Crystal record: Ce2FeCo3P4 (C222)

Ce2FeCo3P4 was built from CeFe2P2 (I4/mmm) by replacing 75% of the Fe by Co in an ordered pattern.

How was it computed?
PBEsol: plane-wave DFT (our DFT code), gave the structure
MACE-MPA-0: machine-learned potential, relaxed for itself

Computing times, on virtual CPUs of a shared AMD EPYC server
Method | k-points | One run
PBEsol (our DFT code) | 6×6×6 | 2 min on 4 CPUs
r2SCAN (our DFT code) | 6×6×6 | 2 min on 4 CPUs
MACE-MPA-0 | n/a | under 1 s on 1 CPU
One run is the wall time to compute the 10-atom cell from scratch, at fixed geometry with those k-points, plus any analysis of its bands, orbitals and charges, which differs between methods.

The formation energy's elemental references include orthorhombic P. Bulk Ce2FeCo3P4 was computed with parallel spins. At its relaxed geometry under PBEsol, one antiparallel start ends within 15 meV per magnetic atom, so the true order is left open.

Where are the atoms?
The crystal is orthorhombic (C222). Its primitive cell in fractional coordinates:
a, b, c = 5.398, 5.397, 5.458 Å; α, β, γ = 90°, 60.37°, 90°
P 0.3706 0.9995 0.2579
P 0.8715 0.5005 0.2579
P 0.1285 0.5005 0.7421
P 0.6294 0.9995 0.7421
Co 0 0.25 0.5
Co 0.5 0.75 0.5
Co 0.5 0.25 0.5
Fe 0 0.75 0.5
Ce 0 0.9999 0
Ce 0.5 0.5001 0

What is known of its stability?
At 0 K, PBEsol finds no imaginary vibration at the zone centre. Its PBEsol energy of mixing from CeFe2P2 and CeCo2P2 in the I4/mmm structure is +12 meV/atom.

What does the calculation predict?
Formation energy (eV/atom): PBEsol gives −1.080, MACE-MPA-0 gives −1.009
Spin moment per atom (μB): PBEsol gives 0.18
Volume per atom (Å³): PBEsol gives 13.82, MACE-MPA-0 gives 14.21
Bulk modulus (GPa): PBEsol gives 131, MACE-MPA-0 gives 108

It has no band gap in PBEsol, and the states at the Fermi level are mainly Ce f and Co d. Local-orbital PBEsol in the program CP2K has no result, as it didn't converge within the allowed steps. The hybrid HSE06 in our DFT code has no result, as its electronic state failed the program's own checks.